Relaxed structures: LiBa3Ru2O9

In LiBa3Ru2O9, one Ru atom in 4 was replaced by Mo, Pt or Bi. All runs used one cell of 30 atoms, in which the atoms and the lattice relaxed.

Mo substituting for Ru in LiBa3Ru2O9 (P63/mmc), 1 in 4, spin-polarized, not the ground state, relaxed in PBE:
30
Lattice="5.8443 0 0 -2.9221 5.0613 0 0 0 14.3548" pbc="T T T"
Li 0 0 0.088
O 0 1.766 1.204
O -1.393 4.178 1.204
O 1.393 4.178 1.204
Ba 2.922 1.687 1.476
Ru 0 3.374 2.191
Ba 0 0 3.614
O -1.319 2.612 3.578
O 1.319 2.612 3.578
O 0 4.898 3.578
Ru 0 3.374 4.978
Ba 2.922 1.687 5.945
O 0 1.766 5.925
O -1.393 4.178 5.925
O 1.393 4.178 5.925
Li 0 0 7.187
O 1.528 0.882 8.395
O 4.316 0.882 8.395
O 2.922 3.297 8.395
Ba 0 3.374 8.47
Ru 2.922 1.687 9.369
Ba 0 0 10.666
O 2.922 0.178 10.764
O 1.615 2.442 10.764
O 4.229 2.442 10.764
Mo 2.922 1.687 12.207
O 1.53 0.884 13.063
O 4.314 0.884 13.063
O 2.922 3.294 13.063
Ba 0 3.374 13.165

Pt substituting for Ru in LiBa3Ru2O9 (P63/mmc), 1 in 4, spin-polarized, not the ground state, relaxed in PBE:
30
Lattice="5.8291 0 0 -2.9146 5.0481 0 0 0 14.3785" pbc="T T T"
Ba 2.915 1.683 1.102
O 0 1.761 1.285
O -1.389 4.168 1.285
O 1.389 4.168 1.285
Ru 0 3.365 2.2
Ba 0 0 3.583
O -1.292 2.62 3.621
O 1.292 2.62 3.621
O 0 4.857 3.621
Ru 0 3.365 5.015
Ba 2.915 1.683 5.905
O 0 1.76 5.961
O -1.39 4.168 5.961
O 1.39 4.168 5.961
Li 0 0 7.219
O 1.53 0.883 8.392
O 4.299 0.883 8.392
O 2.915 3.282 8.392
Ba 0 3.365 8.486
Ru 2.915 1.683 9.351
O 2.915 0.159 10.742
O 1.595 2.445 10.742
O 4.234 2.445 10.742
Ba 0 0 10.897
Pt 2.915 1.683 12.118
Ba 0 3.365 13.073
O 1.503 0.868 13.214
O 4.326 0.868 13.214
O 2.915 3.312 13.214
Li 0 0 14.27
